Bi2Fe2Co2O9 (P21/c)

The starting structure is that of Bi2Fe4O9 (Pbam), with the Fe on one of its sites replaced by Co.

VASP relaxed the atoms and the lattice in PBE+U, with PBE PAW potentials (O, Fe_pv, Co, Bi), a 520 eV cutoff, Gaussian smearing of 0.05 eV, U = 5.3 eV on Fe d, U = 3.32 eV on Co d and 3×3×4 k-points along the computed cell's own vectors. r2SCAN was run once at that geometry, with no U, from the same starting spins. The spins are collinear and spin–orbit coupling is left out, so no moment has an orbital part. An atom's moment is the part within a sphere round it, so the atoms' moments needn't add up to the cell's. In a test, such moments on V to Ni lay typically 0.2 to 0.4 μB from measured ordered moments. In a test, a search of spin orders like the one below ended with antiparallel spins for three in four known antiferromagnets, and with parallel ones for seven in eight ferromagnets.

Computing times, on virtual CPUs of a shared Intel Xeon server
Method | k-points | Work | Runs | Total CPU time
PBE+U (VASP) | 3×3×4 | 1 cell of 30 atoms, relaxed | 24 | 47 h
r2SCAN (VASP) | 3×3×4 | 1 cell of 30 atoms, fixed geometry | 1 | 3.7 h
A total includes any relaxation, mostly from another method's geometry, and further runs for band edges, spin states, other properties or references, whose cells and meshes can differ.

The PBE+U formation energy is against the pure elements, each relaxed by the same method but with no U on Fe or Co. It includes the fitted corrections of Wang et al. (2021) that the Materials Project uses: −0.687 eV for each O, −2.256 eV for each Fe and −1.638 eV for each Co. In a test on known compounds, such values lay typically 0.05 eV per atom from measured enthalpies, and over 0.18 in one case of ten. It doesn't show whether the crystal is stable against other compounds.

Net spin moment of the 30-atom cell: PBE+U gives 0.00 μB, r2SCAN gives 0.00 μB
Formation energy: PBE+U gives −1.536 eV/atom
Volume: PBE+U gives 13.86 Å³ per atom

In PBE+U the state given has antiparallel spins that cancel, and a gap at the computed k-points. Its spins started with sizes of 5 μB on Fe and 0.6 μB on Co. The crystal was first relaxed from a start with parallel spins, and two other patterns of signs were then tried at that geometry. The lower lay 159 meV per atom of Co or Fe below the first state, so it was relaxed in its turn and is the one given. The first had parallel spins, with a net moment of 36.00 μB for this cell. An order that wasn't tried may lie lower. The relaxation kept the symmetry of the atoms and their starting spins. Any distortions of under 0.02 Å were then averaged out. The crystal started in the space group Pbam and ended in P21/c. That change may belong to this one state at 0 K, and need not be seen in a sample.

The crystal is monoclinic (P21/c). Its 30-atom cell in fractional coordinates:
a, b, c = 7.919, 8.626, 6.089 Å; α, β, γ = 90°, 89.55°, 90°
O 0.5 0.5 0.5
O 0 0 0.5
O 0.8756 0.289 0.2451
O 0.1265 0.7085 0.247
O 0.3735 0.2085 0.753
O 0.6244 0.789 0.7549
O 0.1244 0.711 0.7549
O 0.8735 0.2915 0.753
O 0.6265 0.7915 0.247
O 0.3756 0.211 0.2451
O 0.6406 0.0876 0.4948
O 0.3594 0.9124 0.5052
O 0.1406 0.4124 0.4948
O 0.8594 0.5876 0.5052
O 0.655 0.062 0.9965
O 0.345 0.938 0.0035
O 0.155 0.438 0.9965
O 0.845 0.562 0.0035
Fe 0.0022 0.4999 0.26
Fe 0.4978 0.9999 0.74
Fe 0.9978 0.5001 0.74
Fe 0.5022 0.0001 0.26
Co 0.8633 0.1632 0.5044
Co 0.1367 0.8368 0.4956
Co 0.3633 0.3368 0.5044
Co 0.6367 0.6632 0.4956
Bi 0.6779 0.317 0.0056
Bi 0.3221 0.683 0.9944
Bi 0.1779 0.183 0.0056
Bi 0.8221 0.817 0.9944

Spin moments in μB, in the same order of atoms:
PBE+U: 0.00 0.00 0.18 −0.07 −0.07 0.18 −0.18 0.07 0.07 −0.18 0.13 −0.13 −0.13 0.13 0.00 0.00 0.00 0.00 4.27 4.27 −4.27 −4.27 2.93 −2.93 −2.93 2.93 0.01 −0.01 −0.01 0.01
r2SCAN: 0.00 0.00 0.21 −0.07 −0.07 0.21 −0.21 0.07 0.07 −0.21 0.13 −0.13 −0.13 0.13 0.00 0.00 0.00 0.00 4.05 4.05 −4.05 −4.05 2.84 −2.84 −2.84 2.84 0.01 −0.01 −0.01 0.01